Monoclinic Sc2In3AlN6 from first principles

The starting structure is that of ScN (Fm-3m), with 1/2 of the Sc replaced by In and 1/6 of the Sc replaced by Al in one ordered arrangement.

Method
The geometry is from PBE (VASP, 520 eV cutoff) under symmetry constraints. Values from the machine-learned potential MACE-MPA-0 follow a separate relaxation.

Computing times, on virtual CPUs of a shared server
Method | k-points | One run
PBE (VASP) | 8×5×8 | 3.3 min on 6 CPUs
MACE-MPA-0 | n/a | under 1 s on 1 CPU
One run is the wall time to compute the 12-atom cell from scratch, at fixed geometry with those k-points, plus any analysis of its bands, orbitals and charges, which differs between methods.

Structure
The crystal is monoclinic (Cm). Its primitive cell in POSCAR format:
Sc2In3AlN6
1.0
0.6083 -3.16 0
-1.8198 -0.3503 5.2682
-6.6918 0.3504 -5.2681
N Al Sc In
6 1 2 3
Direct
0.746 0.7637 0.492
0.0938 0.774 0.1876
0.9143 0.2438 0.8287
0.4151 0.7478 0.8302
0.2406 0.2223 0.4811
0.5913 0.2502 0.1825
0.6687 0.9974 0.3373
0.3306 0.0011 0.6613
0.166 0.4997 0.332
0.004 0.0024 0.008
0.5008 0.5021 0.0017
0.8288 0.4956 0.6577

Sc has 6 N at 2.22 to 2.31 Å; Al has 6 N at 2.12 to 2.21 Å; In has 6 N at 2.27 to 2.39 Å.

Properties
Property | PBE | MACE-MPA-0
Band gap (eV) | 1.13 | n/a
Formation energy (eV/atom) | −0.590 | −0.647
Volume per atom (Å³) | 11.81 | 11.78
Bulk modulus (GPa) | n/a | 163
Harmonic-mean electron mass (m_e) | 0.158 | n/a
Harmonic-mean hole mass (m_e) | 0.48 | n/a

In PBE the gap is indirect; the valence edge is mainly N p; the conduction edge is mainly N s and In s.

Stability
At 0 K, MACE-MPA-0 finds no imaginary vibration in a supercell of 24 atoms.